Relaxed structures: TiSb2

Biaxial strain was applied to TiSb2 in the (001) plane. Positive strain is tensile. The atoms and the rest of the lattice relaxed, so that the only stress is the imposed one.

TiSb2 (I4/mcm), relaxed in rev-vdW-DF2 (VASP):
{"group": "I4/mcm", "cell": {"a": 6.697, "c": 5.776}, "sites": [["Sb", "8h", 0.153, 0.347, 0], ["Ti", "4a", 0, 0, 0.25]]}

TiSb2 (I4/mcm), relaxed in vdW-DF2 (SIESTA):
{"group": "I4/mcm", "cell": {"a": 6.997, "c": 6.13}, "sites": [["Sb", "8h", 0.1535, 0.3465, 0], ["Ti", "4a", 0, 0, 0.25]]}

TiSb2 (I4/mcm), +0.5% biaxial strain in the (001) plane, relaxed in PBEsol (our DFT code):
{"group": "I4/mcm", "cell": {"a": 6.668, "c": 5.69}, "sites": [["Sb", "8h", 0.1529, 0.3471, 0], ["Ti", "4a", 0, 0, 0.25]]}

TiSb2 (I4/mcm), +0.5% biaxial strain in the (001) plane, relaxed in vdW-DF2 (SIESTA):
{"group": "I4/mcm", "cell": {"a": 7.032, "c": 6.101}, "sites": [["Sb", "8h", 0.1535, 0.3465, 0], ["Ti", "4a", 0, 0, 0.25]]}

TiSb2 (I4/mcm), +1% biaxial strain in the (001) plane, relaxed in PBEsol (our DFT code):
{"group": "I4/mcm", "cell": {"a": 6.701, "c": 5.667}, "sites": [["Sb", "8h", 0.1528, 0.3472, 0], ["Ti", "4a", 0, 0, 0.25]]}

TiSb2 (I4/mcm), +1% biaxial strain in the (001) plane, relaxed in vdW-DF2 (SIESTA):
{"group": "I4/mcm", "cell": {"a": 7.067, "c": 6.073}, "sites": [["Sb", "8h", 0.1536, 0.3464, 0], ["Ti", "4a", 0, 0, 0.25]]}

TiSb2 (I4/mcm), +1.5% biaxial strain in the (001) plane, relaxed in PBEsol (our DFT code):
{"group": "I4/mcm", "cell": {"a": 6.734, "c": 5.644}, "sites": [["Sb", "8h", 0.1528, 0.3472, 0], ["Ti", "4a", 0, 0, 0.25]]}

TiSb2 (I4/mcm), +1.5% biaxial strain in the (001) plane, relaxed in rev-vdW-DF2 (VASP):
{"group": "I4/mcm", "cell": {"a": 6.797, "c": 5.707}, "sites": [["Sb", "8h", 0.1528, 0.3472, 0], ["Ti", "4a", 0, 0, 0.25]]}

TiSb2 (I4/mcm), +1.5% biaxial strain in the (001) plane, relaxed in r2SCAN (our DFT code):
{"group": "I4/mcm", "cell": {"a": 6.796, "c": 5.735}, "sites": [["Sb", "8h", 0.1516, 0.3484, 0], ["Ti", "4a", 0, 0, 0.25]]}

TiSb2 (I4/mcm), +1.5% biaxial strain in the (001) plane, relaxed in vdW-DF2 (SIESTA):
{"group": "I4/mcm", "cell": {"a": 7.102, "c": 6.047}, "sites": [["Sb", "8h", 0.1537, 0.3463, 0], ["Ti", "4a", 0, 0, 0.25]]}

TiSb2 (I4/mcm), +1.5% biaxial strain in the (001) plane, other dimensions held, relaxed in PBEsol (our DFT code):
{"group": "I4/mcm", "cell": {"a": 6.734, "c": 5.714}, "sites": [["Sb", "8h", 0.1527, 0.3473, 0], ["Ti", "4a", 0, 0, 0.25]]}

TiSb2 (I4/mcm), +1.5% biaxial strain in the (001) plane, other dimensions held, relaxed in vdW-DF2 (SIESTA):
{"group": "I4/mcm", "cell": {"a": 7.102, "c": 6.13}, "sites": [["Sb", "8h", 0.1535, 0.3465, 0], ["Ti", "4a", 0, 0, 0.25]]}
